Computed properties of Ag2SbPS6 (Cm)

Ag2SbPS6 was modelled from AgPS3 (C2/m) by replacing 50% of the P by Sb in an ordered pattern.

VASP relaxed the cell in r2SCAN, with PBE PAW potentials (P, S, Ag, Sb), a 450 eV cutoff, Gaussian smearing of 0.02 eV. That geometry also served for the hybrid HSE06@PBE (GPAW). A copy was also relaxed with PBEsol (VASP).

Computing times, on virtual CPUs of a shared server
Method | k-points | One run
r2SCAN (VASP) | 5×5×5 | not given
r2SCAN (GPAW) | 5×5×5 | 8.8 min on 8 CPUs
PBEsol (VASP) | 5×5×5 | not given
MS2 (VASP) | 5×5×5 | not given
HSE06@PBE (GPAW) | 3×3×3 | 3 min on 4 CPUs
One run is the wall time to compute the 10-atom cell from scratch, at fixed geometry with those k-points, plus any analysis of its bands, orbitals and charges, which differs between methods.

The formation energy's elemental references include orthorhombic P and the S8 molecule.

Property | Method and value
Band gap (eV) | r2SCAN gives 1.08, HSE06@PBE gives 1.66, PBEsol gives 0.61
Formation energy (eV/atom) | r2SCAN gives −0.167, PBEsol gives −0.087
Volume per atom (Å³) | r2SCAN gives 23.45, PBEsol gives 21.65
Harmonic-mean electron mass (m_e) | PBEsol gives 1.208

In r2SCAN the gap is indirect; the valence edge is mainly S p and Ag d. MS2 in the program VASP disagrees on the harmonic-mean electron mass, giving 0.761 m_e.

At 0 K, the machine-learned potential PET-MAD-S 1.6 finds no imaginary vibration in a supercell of 80 atoms.

The crystal is monoclinic (Cm). Its primitive cell in JSON:
{"lattice_angstrom": [[5.8851, -3.5705, 0.2639], [5.8851, 3.5705, 0.2639], [-4.2307, 0.0, 5.3915]], "species": ["Sb", "P", "S", "S", "S", "S", "S", "S", "Ag", "Ag"], "fractional": [[0.344, 0.344, 0.277], [0.6571, 0.6571, 0.7395], [0.725, 0.725, 0.0814], [0.3233, 0.3233, 0.9173], [0.7432, 0.2843, 0.5626], [0.2843, 0.7432, 0.5626], [0.7914, 0.7914, 0.6553], [0.145, 0.145, 0.27], [0.2469, 0.7398, 0.9672], [0.7398, 0.2469, 0.9672]]}